Relaxed structures: Ga

In pure Ga, a fraction x of the Ga atoms was replaced by Al. Every composition used one cell of 12 atoms, and the atoms and the lattice relaxed.

Ga (R-3m), relaxed in vdW-DF3-opt2 (Quantum ESPRESSO):
{"group": "R-3m", "cell": {"a": 7.057, "c": 18.499}, "sites": [["Ga", "18h", 0.0787, 0.5393, 0.8058], ["Ga", "18h", 0.0842, 0.5421, 0.0594]]}

Ga (R-3m), relaxed in r2SCAN+SOC (our DFT code):
{"group": "R-3m", "cell": {"a": 6.999, "c": 18.379}, "sites": [["Ga", "18h", 0.0772, 0.5386, 0.8066], ["Ga", "18h", 0.0852, 0.5426, 0.0592]]}

AlGa11 (Cm), relaxed in PBEsol (our DFT code):
{"group": "Cm", "cell": {"a": 12.104, "b": 6.964, "c": 7.415, "beta": 123.77}, "sites": [["Al", "2a", 0.0188, 0.5, 0.1784], ["Ga", "2a", 0.2346, 0.5, 0.5869], ["Ga", "2a", 0.2655, 0, 0.4141], ["Ga", "2a", 0.4803, 0, 0.8164], ["Ga", "4b", 0.0771, 0.1912, 0.4231], ["Ga", "4b", 0.1698, 0.3127, 0.8221], ["Ga", "4b", 0.3304, 0.1872, 0.1791], ["Ga", "4b", 0.4231, 0.3086, 0.5778]]}

AlGa11 (Cm), relaxed in r2SCAN+SOC (our DFT code):
{"group": "Cm", "cell": {"a": 12.159, "b": 6.978, "c": 7.417, "beta": 123.86}, "sites": [["Al", "2a", 0.0168, 0.5, 0.177], ["Ga", "2a", 0.2334, 0.5, 0.585], ["Ga", "2a", 0.2669, 0, 0.4161], ["Ga", "2a", 0.4822, 0, 0.8184], ["Ga", "4b", 0.0768, 0.1919, 0.4232], ["Ga", "4b", 0.1698, 0.3137, 0.8226], ["Ga", "4b", 0.3302, 0.1863, 0.1784], ["Ga", "4b", 0.4235, 0.3078, 0.5775]]}

AlGa11 (Cm), relaxed in HSE06 (our DFT code):
{"group": "Cm", "cell": {"a": 12.222, "b": 7.028, "c": 7.478, "beta": 123.62}, "sites": [["Al", "2a", 0.4824, 0, 0.8222], ["Ga", "2a", 0.0183, 0.5, 0.1808], ["Ga", "2a", 0.2328, 0.5, 0.5841], ["Ga", "2a", 0.2668, 0, 0.4149], ["Ga", "4b", 0.0766, 0.1928, 0.4226], ["Ga", "4b", 0.1697, 0.3135, 0.8224], ["Ga", "4b", 0.3303, 0.1866, 0.177], ["Ga", "4b", 0.4232, 0.3075, 0.5771]]}

AlGa (Cm), relaxed in r2SCAN (our DFT code) (doubtful: two programs disagree under PBEsol):
{"group": "Cm", "cell": {"a": 12.019, "b": 7.085, "c": 7.404, "beta": 122.69}, "sites": [["Al", "2a", 0.0189, 0.5, 0.1736], ["Al", "2a", 0.2658, 0, 0.4218], ["Al", "4b", 0.1738, 0.3115, 0.8255], ["Al", "4b", 0.4212, 0.3036, 0.5761], ["Ga", "2a", 0.2295, 0.5, 0.5766], ["Ga", "2a", 0.4822, 0, 0.8133], ["Ga", "4b", 0.0749, 0.1956, 0.4225], ["Ga", "4b", 0.3319, 0.1835, 0.1833]]}

AlGa (Cm), relaxed in PBEsol (our DFT code) (doubtful: two programs disagree under PBEsol):
{"group": "Cm", "cell": {"a": 11.978, "b": 7.079, "c": 7.387, "beta": 122.66}, "sites": [["Al", "2a", 0.0206, 0.5, 0.1747], ["Al", "2a", 0.2647, 0, 0.4218], ["Al", "4b", 0.1741, 0.3101, 0.8243], ["Al", "4b", 0.4211, 0.3055, 0.5777], ["Ga", "2a", 0.2297, 0.5, 0.5761], ["Ga", "2a", 0.4816, 0, 0.8119], ["Ga", "4b", 0.0746, 0.1938, 0.421], ["Ga", "4b", 0.3319, 0.1839, 0.1848]]}

AlGa (Cm), relaxed in vdW-DF3-opt2 (Quantum ESPRESSO):
{"group": "Cm", "cell": {"a": 12.07, "b": 7.155, "c": 7.417, "beta": 122.79}, "sites": [["Al", "2a", 0.0201, 0.5, 0.1746], ["Al", "2a", 0.2642, 0, 0.4215], ["Al", "4b", 0.1744, 0.3108, 0.8244], ["Al", "4b", 0.4217, 0.3059, 0.5791], ["Ga", "2a", 0.2309, 0.5, 0.5779], ["Ga", "2a", 0.4823, 0, 0.8126], ["Ga", "4b", 0.0741, 0.1939, 0.419], ["Ga", "4b", 0.3311, 0.1831, 0.1842]]}

AlGa (Cm), relaxed in LDA (GPAW):
{"group": "Cm", "cell": {"a": 11.95, "b": 7.022, "c": 7.363, "beta": 122.75}, "sites": [["Al", "2a", 0.0204, 0.5, 0.1746], ["Al", "2a", 0.2649, 0, 0.4212], ["Al", "4b", 0.1737, 0.3098, 0.824], ["Al", "4b", 0.4213, 0.3062, 0.5777], ["Ga", "2a", 0.2296, 0.5, 0.5766], ["Ga", "2a", 0.4816, 0, 0.8124], ["Ga", "4b", 0.0747, 0.1934, 0.4213], ["Ga", "4b", 0.3321, 0.1846, 0.1846]]}

AlGa (Cm), relaxed in r2SCAN+SOC (our DFT code):
{"group": "Cm", "cell": {"a": 12.024, "b": 7.081, "c": 7.404, "beta": 122.7}, "sites": [["Al", "2a", 0.0188, 0.5, 0.1735], ["Al", "2a", 0.2658, 0, 0.4217], ["Al", "4b", 0.1737, 0.3114, 0.8255], ["Al", "4b", 0.4212, 0.3038, 0.576], ["Ga", "2a", 0.2294, 0.5, 0.5765], ["Ga", "2a", 0.4823, 0, 0.8133], ["Ga", "4b", 0.0749, 0.1955, 0.4226], ["Ga", "4b", 0.332, 0.1835, 0.1833]]}

AlGa (Cm), relaxed in HSE06 (our DFT code):
{"group": "Cm", "cell": {"a": 12.085, "b": 7.06, "c": 7.464, "beta": 122.57}, "sites": [["Al", "2a", 0.019, 0.5, 0.1741], ["Al", "2a", 0.2683, 0, 0.4233], ["Al", "4b", 0.1731, 0.3102, 0.8245], ["Al", "4b", 0.4217, 0.3035, 0.5753], ["Ga", "2a", 0.2291, 0.5, 0.5767], ["Ga", "2a", 0.4815, 0, 0.8148], ["Ga", "4b", 0.0749, 0.1954, 0.4231], ["Ga", "4b", 0.3314, 0.186, 0.1826]]}

Al5Ga (C2), relaxed in r2SCAN (our DFT code):
{"group": "C2", "cell": {"a": 12.27, "b": 7.074, "c": 7.611, "beta": 123.94}, "sites": [["Al", "4c", 0.0188, 0.4987, 0.1817], ["Al", "4c", 0.0782, 0.8045, 0.4293], ["Al", "4c", 0.0783, 0.1945, 0.4299], ["Al", "4c", 0.1734, 0.6873, 0.8297], ["Al", "4c", 0.2324, 0.4996, 0.5866], ["Ga", "4c", 0.1669, 0.3154, 0.8154]]}

Al5Ga (C2), relaxed in PBEsol (our DFT code):
{"group": "C2", "cell": {"a": 12.207, "b": 7.044, "c": 7.611, "beta": 123.88}, "sites": [["Al", "4c", 0.0224, 0.4987, 0.1842], ["Al", "4c", 0.0792, 0.8051, 0.4305], ["Al", "4c", 0.0794, 0.1934, 0.4308], ["Al", "4c", 0.1728, 0.6893, 0.8295], ["Al", "4c", 0.2342, 0.4994, 0.5908], ["Ga", "4c", 0.1659, 0.3141, 0.8148]]}

Al5Ga (C2), relaxed in r2SCAN+SOC (our DFT code):
{"group": "C2", "cell": {"a": 12.269, "b": 7.075, "c": 7.61, "beta": 123.94}, "sites": [["Al", "4c", 0.0188, 0.4987, 0.1817], ["Al", "4c", 0.0782, 0.8045, 0.4293], ["Al", "4c", 0.0783, 0.1945, 0.4299], ["Al", "4c", 0.1734, 0.6873, 0.8297], ["Al", "4c", 0.2324, 0.4995, 0.5866], ["Ga", "4c", 0.1668, 0.3155, 0.8154]]}

Al5Ga (C2), relaxed in HSE06 (our DFT code):
{"group": "C2", "cell": {"a": 12.267, "b": 7.073, "c": 7.622, "beta": 123.66}, "sites": [["Al", "4c", 0.0199, 0.499, 0.1819], ["Al", "4c", 0.078, 0.8046, 0.4288], ["Al", "4c", 0.0782, 0.1948, 0.4294], ["Al", "4c", 0.1725, 0.6882, 0.8276], ["Al", "4c", 0.2317, 0.4997, 0.5851], ["Ga", "4c", 0.1675, 0.3137, 0.8164]]}

Al (R-3m), relaxed in r2SCAN+SOC (our DFT code):
{"group": "R-3m", "cell": {"a": 7.1, "c": 19.308}, "sites": [["Al", "18h", 0.0735, 0.5367, 0.8085], ["Al", "18h", 0.0821, 0.5411, 0.0604]]}
